Trigonal Hf3S4Se2 from first principles

The starting structure is that of HfS2 (P-3m1), with 1/3 of the S replaced by Se in one ordered arrangement.

The geometry is from HSE06+D3 (VASP, 450 eV cutoff) under symmetry constraints. Values from r2SCAN+D3(BJ) (our DFT code) follow a separate relaxation.

Computing times, on virtual CPUs of a shared AMD EPYC server
Method | k-points | One run
HSE06+D3 (VASP) | 2×2×2 | not given
r2SCAN+D3(BJ) (our DFT code) | 5×5×5 | 58 s on 1 CPU
r2SCAN+rVV10 (VASP) | 5×5×5 | not given
DSH (VASP) | 3×3×3 | not given
One run is the wall time to compute the 9-atom cell from scratch, at fixed geometry with those k-points, plus any analysis of its bands, orbitals and charges, which differs between methods. One run of DSH (VASP) leaves out the run for its permittivity. Semilocal runs correct the energies, forces and stresses of HSE06+D3 (VASP) for a coarse k-mesh, and a single run's time leaves them out.

The formation energy's elemental references include the S8 molecule. HSE06+D3 (VASP): In tests on layered crystals, this functional mostly had a layer's own lattice within 1%, but put the layers 2 to 3% too far apart. The HSE06+D3 k-mesh is coarse, which can put its gap about 0.1 eV off.

The crystal is trigonal (P31m). Its primitive cell in fractional coordinates:
a, b, c = 6.327, 6.327, 6.147 Å; α, β, γ = 90°, 90°, 120°
S 0 0.3356 0.7642
S 0 0 0.224
S 0.6644 0.6644 0.7642
S 0.3356 0 0.7642
Se 0.3333 0.6667 0.2536
Se 0.6667 0.3333 0.2536
Hf 0 0.6698 0.9921
Hf 0.6698 0 0.9921
Hf 0.3302 0.3302 0.9921

Band gap (eV): HSE06+D3 gives 1.62, r2SCAN+D3(BJ) gives 1.19
Formation energy (eV/atom): r2SCAN+D3(BJ) gives −1.778
Volume per atom (Å³): HSE06+D3 gives 23.68, r2SCAN+D3(BJ) gives 23.37

In HSE06+D3 the gap is indirect; the valence edge is mainly S p and Se p; the conduction edge is mainly Hf d. LDA in the program GPAW disagrees on the band gap, giving 0.44 eV. vdW-DF3-opt1 typically makes a semiconductor's gap 1.2 eV too narrow. VdW-DF3-opt1 in the program Quantum ESPRESSO disagrees on the band gap, giving 0.70 eV.

The measured band gap is 1.664 eV at 300 K (Lin et al., 2022; on samples of about this composition whose sites are disordered), while HSE06+D3 gives 1.62 eV.

At 0 K, HSE06+D3 finds no imaginary vibration at the zone centre.